Crystal record: FeCoPI (Pmm2)

FeCoPI was built from FeCoPBr (Pmm2; itself made from FeSe by substitution) by replacing Br by I.

The geometry is from r2SCAN+rVV10 (VASP, 450 eV cutoff) under symmetry constraints. Values from rev-vdW-DF2 (VASP) follow a separate relaxation.

Computing times, on virtual CPUs of a shared Intel Xeon server
Method | k-points | One run
r2SCAN+rVV10 (VASP) | 11×11×8 | 4.2 min on 2 CPUs
rev-vdW-DF2 (VASP) | 11×11×8 | 84 s on 1 CPU
r2SCAN (VASP) | 11×11×8 | 9.6 min on 1 CPU
One run is the wall time to compute the 4-atom cell from scratch, at fixed geometry with those k-points, plus any analysis of its bands, orbitals and charges, which differs between methods.

The properties listed below are for a state with no moment on Co or Fe. The formation energy's elemental references include the I2 molecule and orthorhombic P. The Fermi velocity is from interpolated bands, which at times puts it 10 to 20% too low. The density of states is a broadened average over interpolated bands, and can be 20% or more from the value at the Fermi level itself.

The crystal is orthorhombic, Pmm2 (No. 25), with a = 3.696 Å, b = 3.734 Å, c = 5.382 Å. Its sites are P 1c (1/2, 0, 0.227); Fe 1a (0, 0, 0.021); Co 1d (1/2, 1/2, 0.027); I 1b (0, 1/2, 0.725).

In r2SCAN+rVV10 it is unstable against its elements.

Property | Method and value
Formation energy (eV/atom) | r2SCAN+rVV10 gives 0.095, rev-vdW-DF2 gives −0.106
Volume per atom (Å³) | r2SCAN+rVV10 gives 18.57, rev-vdW-DF2 gives 18.49
Density of states at E_F (states/eV per atom) | r2SCAN+rVV10 gives 0.52, rev-vdW-DF2 gives 0.59
Mean Fermi velocity (10⁵ m/s) | r2SCAN+rVV10 gives 3.2, rev-vdW-DF2 gives 2.9

It has no band gap in r2SCAN+rVV10, and the states at the Fermi level are mainly Fe d and Co d.